Relaxed structures: SnGe3

In SnGe3, every Sn atom was replaced by Si or Pb. Each began in the structure of SnGe3, and the atoms and the lattice relaxed within its symmetry.

PbGe3 (R3m), held on the lattice of SnGe3, relaxed in PBEsol (GPAW):
{"group": "R3m", "cell": {"a": 4.174, "c": 20.494}, "sites": [["Ge", "3a", 0, 0, 0.1315], ["Ge", "3a", 0, 0, 0.4996], ["Ge", "3a", 0, 0, 0.6177], ["Pb", "3a", 0, 0, 0.0012]]}
